Relaxed structures: KTaO3

In KTaO3, one Ta atom in 7 was replaced by Ge, Re or Ir. All runs used one cell of 35 atoms, in which the atoms and the lattice relaxed.

Ge substituting for Ta in KTaO3 (Pm-3m), 1 in 7, relaxed in r2SCAN (VASP):
{"group": "R-3", "cell": {"a": 14.852, "c": 6.877}, "sites": [["Ge", "3a", 0, 0, 0], ["K", "3b", 0, 0, 0.5], ["K", "18f", 0.0473, 0.8091, 0.1677], ["O", "9d", 0, 0.5, 0.5], ["O", "18f", 0.0229, 0.9071, 0.8383], ["O", "18f", 0.0233, 0.4051, 0.8304], ["O", "18f", 0.0714, 0.2135, 0.5002], ["Ta", "18f", 0.0445, 0.8113, 0.6757]]}

Ge substituting for Ta in KTaO3 (Pm-3m), 1 in 7, relaxed in PBEsol (VASP):
{"group": "R-3", "cell": {"a": 14.833, "c": 6.868}, "sites": [["Ge", "3a", 0, 0, 0], ["K", "3b", 0, 0, 0.5], ["K", "18f", 0.0473, 0.8091, 0.1678], ["O", "9d", 0, 0.5, 0.5], ["O", "18f", 0.0228, 0.9069, 0.838], ["O", "18f", 0.023, 0.4049, 0.8301], ["O", "18f", 0.0717, 0.2137, 0.5001], ["Ta", "18f", 0.0446, 0.8112, 0.6753]]}

Re substituting for Ta in KTaO3 (Pm-3m), 1 in 7, spin-polarized, relaxed in r2SCAN (VASP):
{"group": "R-3", "cell": {"a": 14.907, "c": 6.912}, "sites": [["K", "3b", 0, 0, 0.5], ["K", "18f", 0.0474, 0.8101, 0.1664], ["O", "9d", 0, 0.5, 0.5], ["O", "18f", 0.0234, 0.906, 0.8346], ["O", "18f", 0.0235, 0.4048, 0.8318], ["O", "18f", 0.0716, 0.2139, 0.4999], ["Re", "3a", 0, 0, 0], ["Ta", "18f", 0.0475, 0.8097, 0.6672]]}

Re substituting for Ta in KTaO3 (Pm-3m), 1 in 7, spin-polarized, relaxed in PBEsol (VASP):
{"group": "R-3", "cell": {"a": 14.885, "c": 6.891}, "sites": [["K", "3b", 0, 0, 0.5], ["K", "18f", 0.0475, 0.8098, 0.1667], ["O", "9d", 0, 0.5, 0.5], ["O", "18f", 0.0232, 0.9062, 0.8364], ["O", "18f", 0.0235, 0.405, 0.8316], ["O", "18f", 0.0715, 0.2136, 0.5001], ["Re", "3a", 0, 0, 0], ["Ta", "18f", 0.0475, 0.8097, 0.6673]]}

Ir substituting for Ta in KTaO3 (Pm-3m), 1 in 7, spin-polarized, relaxed in r2SCAN (VASP):
{"group": "R-3", "cell": {"a": 14.905, "c": 6.902}, "sites": [["Ir", "3a", 0, 0, 0], ["K", "3b", 0, 0, 0.5], ["K", "18f", 0.0473, 0.8106, 0.166], ["O", "9d", 0, 0.5, 0.5], ["O", "18f", 0.0229, 0.4044, 0.8314], ["O", "18f", 0.0233, 0.9052, 0.8347], ["O", "18f", 0.072, 0.2142, 0.4998], ["Ta", "18f", 0.0474, 0.8098, 0.6675]]}

Ir substituting for Ta in KTaO3 (Pm-3m), 1 in 7, spin-polarized, relaxed in PBEsol (VASP):
{"group": "R-3", "cell": {"a": 14.875, "c": 6.888}, "sites": [["Ir", "3a", 0, 0, 0], ["K", "3b", 0, 0, 0.5], ["K", "18f", 0.0474, 0.8101, 0.1665], ["O", "9d", 0, 0.5, 0.5], ["O", "18f", 0.0229, 0.4044, 0.831], ["O", "18f", 0.0232, 0.9054, 0.8353], ["O", "18f", 0.0719, 0.214, 0.4998], ["Ta", "18f", 0.0471, 0.8099, 0.6683]]}
